TiP2S6 (R3)

The starting structure is a calculated one from the Alexandria database (agm005748412).

Method
The geometry is from HSE06+D3 (VASP, 450 eV cutoff) under symmetry constraints. Single-point runs followed with G0W0@PBEsol (VASP). Values from r2SCAN+D3(BJ) (our DFT code) follow a separate relaxation.

Computing times, on virtual CPUs of a shared AMD EPYC server
Method | k-points | One run
HSE06+D3 (VASP) | 2×2×2 | not given
r2SCAN+D3(BJ) (our DFT code) | 5×5×5 | 42 s on 1 CPU
r2SCAN+D3(BJ)-ATM (our DFT code) | 5×5×5 | 45 s on 1 CPU
MN15-L (VASP) | 5×5×5 | not given
SCAN0 (VASP) | 3×3×3 | not given
G0W0@PBEsol (VASP) | 3×3×3 | not given
evGW0@PBEsol (VASP) | 3×3×3 | not given
PBEsol+DMFT (w2dynamics) | 6×6×6 | not given
One run is the wall time to compute the 9-atom cell from scratch, at fixed geometry with those k-points, plus any analysis of its bands, orbitals and charges, which differs between methods. Semilocal runs correct the energies, forces and stresses of HSE06+D3 (VASP) for a coarse k-mesh, and a single run's time leaves them out. DMFT's k-points and times are for primitive cells, which can have fewer atoms, and one run covers its bands and all the iterations of its loop.

The G0W0@PBEsol k-mesh misses a band edge, which was reached by a step of 0.11 eV along the r2SCAN+D3(BJ) bands. The formation energy's elemental references include orthorhombic P and the S8 molecule. HSE06+D3 (VASP): In tests on layered crystals, this functional mostly had a layer's own lattice within 1%, but put the layers 2 to 3% too far apart. The HSE06+D3 k-mesh is coarse, which can put its gap about 0.1 eV off.

Structure
{"space_group": "R3 (No. 146, hexagonal axes)", "abc_angstrom": [5.989, 5.989, 19.669], "angles": [90, 90, 120], "sites": [["P", "3a", 0, 0, 0.7213], ["P", "3a", 0, 0, 0.612], ["S", "9b", 0.3765, 0.0116, 0.2521], ["S", "9b", 0.3208, 0.2884, 0.0812], ["Ti", "3a", 0, 0, 0.9998]]}

Properties
Property | Method and value
Band gap (eV) | HSE06+D3 gives 2.23, G0W0@PBEsol gives 2.57, r2SCAN+D3(BJ) gives 1.46
Formation energy (eV/atom) | r2SCAN+D3(BJ) gives −0.759
Volume per atom (Å³) | HSE06+D3 gives 22.63, r2SCAN+D3(BJ) gives 21.93
Harmonic-mean electron mass (m_e) | r2SCAN+D3(BJ) gives 1.602

In HSE06+D3 the gap is indirect. The self-consistent evGW0@PBEsol in the program VASP gives a band gap of 2.96 eV. The machine-learned potential PET-OMAD-S+D3(BJ) disagrees on the volume per atom, giving 19.52 Å³. LDA in the program GPAW disagrees on the harmonic-mean electron mass, giving 1.171 m_e. Dynamical mean-field theory (PBEsol+DMFT in w2dynamics; U = 3.7 eV and J = 0.57 eV on Ti d; a static U of 2 eV on P p and 3 eV on S p) describes the paramagnet at 600 K. Such results depend on U and J, and a gap is typically 0.6 eV off. The paramagnet is an insulator, whose states are 5% Ti d just below the gap and 76% just above. It has a gap of about 1.4 eV and no large unscreened d moment.

Stability
At 0 K, HSE06+D3 finds no imaginary vibration at the zone centre.